Monoclinic Y2ScGaN4 from first principles

This crystal was derived from Y2ScInN4 (Pmm2; itself made from ScN by substitution) by replacing In by Ga, then rearranging the Sc and Y atoms into a pattern of space group C2.

HSE06: hybrid DFT (VASP), gave the structure
r2SCAN: meta-GGA DFT (VASP), relaxed for itself

Computing times, on virtual CPUs of a shared Intel Xeon server
Method | k-points | One run
HSE06 (VASP) | 2×2×2 | 6.8 min on 16 CPUs
r2SCAN (VASP) | 5×5×5 | 2.8 min on 8 CPUs
mBJ (VASP) | 5×5×5 | 20 min on 6 CPUs
LMBJ (VASP) | 5×5×5 | 21 min on 4 CPUs
MN15 (VASP) | 3×3×3 | 21 min on 16 CPUs
One run is the wall time to compute the 16-atom cell from scratch, at fixed geometry with those k-points, plus any analysis of its bands, orbitals and charges, which differs between methods. Semilocal runs correct the energies, forces and stresses of HSE06 (VASP) for a coarse k-mesh, and a single run's time leaves them out.

A machine-learned potential finds that this structure, once disturbed, distorts and gains at least 15 meV per atom. The HSE06 k-mesh is coarse, which can put its gap about 0.1 eV off.

The crystal is monoclinic, C2 (No. 5), with a = 6.627 Å, b = 13.120 Å, c = 5.715 Å, β = 125.2°. Its sites are N 4c (0.232, 0.2380, 0.478), 4c (0.260, 0.4951, 0.507), 4c (0.262, 0.6227, 0.012), 4c (0.272, 0.3665, 0.000); Sc 2b (0, 0.1183, 1/2), 2a (0, 0.9902, 0); Y 2b (0, 0.6194, 1/2), 2a (0, 0.4939, 0), 2b (0, 0.3609, 1/2), 2b (0, 0.8632, 1/2); Ga 2a (0, 0.2214, 0), 2a (0, 0.7539, 0).

Property | HSE06 | r2SCAN
Band gap (eV) | 1.66 | 1.02
Formation energy (eV/atom) | −1.377 | −1.484
Volume per atom (Å³) | 12.68 | 12.84
Harmonic-mean electron mass (m_e) | n/a | 0.275

In HSE06 the gap is direct in this ordered cell; the valence edge is mainly N p; the conduction edge is mainly Y d and Sc d. MN15 typically makes a semiconductor's gap 1.1 eV too wide. The hybrid MN15 in the program VASP disagrees on the band gap, giving 3.08 eV. Local-orbital LDA in the program SIESTA disagrees on the band gap, giving 0.46 eV.

At 0 K, the machine-learned potential MACE-MPA-0 finds it unstable, with imaginary vibration at the zone centre (down to 46i cm⁻¹). In HSE06 another ordering, of space group Pmm2, lies 22 meV/atom lower.